Cubic CdSnBi2 from first principles

The starting structure is a calculated one from the Alexandria database (agm002142281).

Method
r2SCAN: meta-GGA DFT (VASP), gave the structure
PBEsol: plane-wave DFT (GPAW), relaxed for itself
r2SCAN+SOC: meta-GGA DFT (VASP), at the r2SCAN geometry

Computing times, on virtual CPUs of a shared Intel Xeon server
Method | k-points | One run
r2SCAN (VASP) | 8×8×8 | not given
r2SCAN (GPAW) | 8×8×8 | 2.2 min on 2 CPUs
PBEsol (GPAW) | 8×8×8 | 98 s on 2 CPUs
MS-PBEl (VASP) | 8×8×8 | not given
r2SCAN+SOC (VASP) | 8×8×8 | not given
HSE06 (VASP) | 6×6×6 | not given
HSEsol (VASP) | 6×6×6 | not given
One run is the wall time to compute the 4-atom cell from scratch, at fixed geometry with those k-points, plus any analysis of its bands, orbitals and charges, which differs between methods. HSE06 (VASP) takes its exact exchange from every second k-point along each axis. HSEsol (VASP) takes its exact exchange from every second k-point along each axis.

A machine-learned potential finds that this structure, once disturbed, distorts and gains at least 42 meV per atom. The Fermi velocity is from interpolated bands, which at times puts it 10 to 20% too low. The density of states is a broadened average over interpolated bands, and can be 20% or more from the value at the Fermi level itself. The k-mesh alone can make changes of about 3% in the density of states, so its trend here is hardly resolved.

Structure
data_CdSnBi2
_symmetry_space_group_name_H-M 'Fm-3m'
_symmetry_Int_Tables_number 225
_cell_length_a 7.715
_cell_length_b 7.715
_cell_length_c 7.715
_cell_angle_alpha 90
_cell_angle_beta 90
_cell_angle_gamma 90
loop_
_atom_site_label
_atom_site_fract_x
_atom_site_fract_y
_atom_site_fract_z
Cd1 0 0 0
Sn1 0 0 0.5
Bi1 0.25 0.25 0.25

Stability
At 0 K, PBEsol finds no imaginary vibration at the zone centre, though the machine-learned potential PET-MAD-S 1.6 finds it unstable against strain. In r2SCAN it is unstable against its elements.

Properties
Formation energy (eV/atom): r2SCAN gives 0.204, PBEsol gives 0.087
Volume per atom (Å³): r2SCAN gives 28.70, PBEsol gives 27.50
Density of states at E_F (states/eV per atom): r2SCAN gives 0.54, PBEsol gives 0.58, r2SCAN+SOC gives 0.64
Highest phonon at Γ (cm⁻¹): PBEsol gives 85
Mean Fermi velocity (10⁵ m/s): r2SCAN gives 9.1, PBEsol gives 8.7, r2SCAN+SOC gives 7.0

It has no band gap in r2SCAN. It has none in HSE06 or HSEsol either.